ZnMnSeTe (R-3m)

This crystal was built from CdMnSeTe (R-3m; itself made from MnTe by substitution) by replacing Cd by Zn.

LDA: plane-wave DFT (VASP), gave the structure
PET-OMat-S: machine-learned potential, relaxed for itself

Computing times, on virtual CPUs of a shared server
Method | k-points | One run
LDA (VASP) | 11×11×11 | 3.8 min on 16 CPUs
PET-OMat-S | n/a | under 1 s on 1 CPU
One run is the wall time to compute the 8-atom cell from scratch, at fixed geometry with those k-points, plus any analysis of its bands, orbitals and charges, which differs between methods.

The density of states is a broadened average over interpolated bands, and can be 20% or more from the value at the Fermi level itself. The formation energy's elemental references include antiferromagnetic fcc Mn. The spins were started parallel, and another order may lie lower.

The crystal is trigonal (R-3m). Its primitive cell in fractional coordinates:
a, b, c = 3.657, 3.657, 13.275 Å; α, β, γ = 97.92°, 97.92°, 60°
Mn 0 0 0
Mn 0.5 0.5 0.5
Se 0.3717 0.3717 0.1151
Se 0.6283 0.6283 0.8849
Zn 0.7427 0.7427 0.2282
Zn 0.2573 0.2573 0.7718
Te 0.8732 0.8732 0.6196
Te 0.1268 0.1268 0.3804

At 0 K, PET-OMat-S finds no imaginary vibration in a supercell of 32 atoms.

Property | Method and value
Formation energy (eV/atom) | LDA gives −0.094, PET-OMat-S gives −0.264
Spin moment per atom (μB) | LDA gives 0.85
Volume per atom (Å³) | LDA gives 18.97, PET-OMat-S gives 21.77
Bulk modulus (GPa) | PET-OMat-S gives 56
Density of states at E_F (states/eV per atom) | LDA gives 0.51

It has no band gap in LDA, and the states at the Fermi level are mainly Mn d. Local-orbital PBE in the program CP2K disagrees on the spin moment per atom, giving 1.18 μB.